Relaxed structures: Hf2ZrC3

Films of Hf2ZrC3 with (10-10) faces were cut to different thicknesses. Each has the bulk's composition, and bare surfaces. Indices refer to the conventional cell of the ordered crystal (P-3m1). On the cubic axes of the simpler crystal in which Zr and Hf aren't told apart, (10-10) is of the type {211}. The in-plane lattice was held at the bulk's, and all atoms relaxed.

Hf2ZrC3 (P-3m1), relaxed in PBE (GPAW):
{"group": "P-3m1", "cell": {"a": 3.304, "c": 8.096}, "sites": [["C", "1b", 0, 0, 0.5], ["C", "2d", "1/3", "2/3", 0.1686], ["Hf", "2d", "1/3", "2/3", 0.6658], ["Zr", "1a", 0, 0, 0]]}

The (10-10) surface of Hf2ZrC3 (P-3m1), 5.7 Å film, relaxed in PBE (GPAW):
12
Lattice="3.3038 0 0 0 8.0958 0 0 0 17.7638" pbc="T T F"
C 0 1.181 6.709
Hf 0 5.401 6.755
Zr 1.652 0.056 7.441
C 1.652 4.21 7.431
Hf 0 2.674 8.259
C 0 6.681 8.486
C 1.652 1.415 9.278
Hf 1.652 5.421 9.505
C 0 3.885 10.333
Zr 0 8.04 10.322
Hf 1.652 2.695 11.009
C 1.652 6.915 11.055

The (10-10) surface of Hf2ZrC3 (P-3m1), 8.6 Å film, relaxed in PBE (GPAW):
18
Lattice="3.3038 0 0 0 8.0958 0 0 0 20.6221" pbc="T T F"
C 0 1.226 6.721
Hf 0 5.323 6.708
C 1.652 4.169 7.419
Zr 1.652 0.061 7.468
Hf 0 2.669 8.342
C 0 6.684 8.378
C 1.652 1.358 9.327
Hf 1.652 5.393 9.435
Zr 0 0 10.311
C 0 4.048 10.311
Hf 1.652 2.702 11.187
C 1.652 6.738 11.295
C 0 1.411 12.244
Hf 0 5.426 12.281
C 1.652 3.927 13.203
Zr 1.652 8.034 13.154
Hf 0 2.773 13.914
C 0 6.869 13.901

The (10-10) surface of Hf2ZrC3 (P-3m1), 11.4 Å film, relaxed in PBE (GPAW):
24
Lattice="3.3038 0 0 0 8.0958 0 0 0 23.4804" pbc="T T F"
C 0 1.22 6.721
Hf 0 5.309 6.694
C 1.652 4.16 7.413
Zr 1.652 0.058 7.484
Hf 0 2.664 8.359
C 0 6.673 8.36
C 1.652 1.364 9.325
Hf 1.652 5.383 9.415
C 0 4.041 10.318
Zr 0 8.089 10.338
Hf 1.652 2.705 11.23
C 1.652 6.744 11.261
C 0 1.351 12.219
Hf 0 5.391 12.251
Zr 1.652 0.007 13.143
C 1.652 4.054 13.163
Hf 0 2.713 14.066
C 0 6.732 14.156
C 1.652 1.423 15.121
Hf 1.652 5.432 15.122
Zr 0 8.037 15.996
C 0 3.936 16.068
Hf 1.652 2.787 16.787
C 1.652 6.876 16.76
